Computed properties of Zr3TeSe3S2 (R3)

Zr3TeSe3S2 was derived from PtSe2 (P-3m1) by replacing 33.3% of the Se by S in an ordered pattern, then replacing 25% of the Se by Te in an ordered pattern, then replacing Pt by Zr.

We optimised the atoms and lattice with plane-wave PBEsol in VASP, keeping the symmetry. For comparison we relaxed it with the machine-learned potential PET-OMAD-S.

Computing times, on virtual CPUs of a shared server
Method | k-points | One run
PBEsol (VASP) | 6×6×6 | 2.5 min on 2 CPUs
PET-OMAD-S | n/a | under 1 s on 1 CPU
One run is the wall time to compute the 9-atom cell from scratch, at fixed geometry with those k-points, plus any analysis of its bands, orbitals and charges, which differs between methods.

The cell's proportions changed by 27% as it relaxed. Spin-orbit coupling is left out of the properties listed below, though the crystal holds Te. The formation energy's elemental references include the S8 molecule.

Method | Band gap (eV) | Formation energy (eV/atom) | Volume per atom (Å³) | Bulk modulus (GPa)
PBEsol | 0.14 | −1.337 | 25.24 | n/a
PET-OMAD-S | n/a | −1.349 | 25.03 | 26

Local-orbital RPBE in the program SIESTA has no result, as it relaxes the parent to another structure. The tight-binding model GFN1-xTB has no result, as it relaxes the crystal to another structure.

At 0 K, PET-OMAD-S finds no imaginary vibration in a supercell of 72 atoms.

The crystal is trigonal (R3). Its primitive cell in POSCAR format:
Zr3TeSe3S2
1.0
-3.7239 0 -6.306
1.862 3.225 -6.306
1.862 -3.225 -6.306
S Te Se Zr
2 1 3 3
Direct
0.4082 0.0749 0.7416
0.0748 0.7415 0.4082
0.7661 0.4327 0.0994
0.9096 0.2496 0.5895
0.2562 0.5762 0.9162
0.5829 0.9228 0.2429
0.0092 0.9923 0.0007
0.3256 0.3341 0.3426
0.6674 0.6759 0.6589

Zr has 2 S at 2.54, 3 Se at 2.67 to 2.69 and 1 Te at 2.89 Å.